Computed properties of Ca5As4P4 (C2/m)

The starting structure is a calculated one, made by putting other elements into a structure from the Materials Project or the Crystallography Open Database and relaxing it with the learned potential PET-OMat.

HSE06: hybrid DFT (our DFT code), gave the structure
r2SCAN: meta-GGA DFT (our DFT code), relaxed for itself
PET-OMAD-S: machine-learned potential, relaxed for itself

Computing times, on virtual CPUs of a shared AMD EPYC server
Method | k-points | One run
HSE06 (our DFT code) | 4×4×3 | 87 s on 2 CPUs
HSE06 (VASP) | 2×2×2 | not given
r2SCAN (our DFT code) | 4×4×3 | 74 s on 1 CPU
r2SCAN+D3(BJ) (our DFT code) | 4×4×3 | 38 s on 1 CPU
r2SCAN-L (VASP) | 4×4×3 | not given
HISS (our DFT code) | 2×2×2 | 71 s on 1 CPU
PET-OMAD-S | n/a | under 1 s on 1 CPU
One run is the wall time to compute the 13-atom cell from scratch, at fixed geometry with those k-points, plus any analysis of its bands, orbitals and charges, which differs between methods. Semilocal runs correct the energies, forces and stresses of HSE06 (VASP) for a coarse k-mesh, and a single run's time leaves them out.

The formation energy's elemental references include orthorhombic P.

Property | HSE06 | r2SCAN | PET-OMAD-S
Band gap (eV) | 1.70 | 1.27 | n/a
Formation energy (eV/atom) | −0.975 | −1.053 | −0.888
Volume per atom (Å³) | 23.97 | 23.88 | 23.12
Bulk modulus (GPa) | n/a | n/a | 49
Harmonic-mean electron mass (m_e) | n/a | 0.465 | n/a

In HSE06 the gap is indirect. Local-orbital LDA in the program CP2K disagrees on the band gap, giving 0.78 eV. PBEsol in the program Quantum ESPRESSO disagrees on the band gap, giving 0.81 eV.

At 0 K, PBEsol in the program Quantum ESPRESSO finds no imaginary vibration at the zone centre.

data_Ca5As4P4
_symmetry_space_group_name_H-M 'C2/m'
_symmetry_Int_Tables_number 12
_cell_length_a 7.05
_cell_length_b 12.202
_cell_length_c 7.638
_cell_angle_alpha 90
_cell_angle_beta 108.43
_cell_angle_gamma 90
loop_
_atom_site_label
_atom_site_fract_x
_atom_site_fract_y
_atom_site_fract_z
P1 0.7197 0 0.2611
P2 0.4543 0 0.3417
Ca1 0 0 0
Ca2 0 0.3303 0
Ca3 0 0.1614 0.5
As1 0.2662 0.1556 0.2605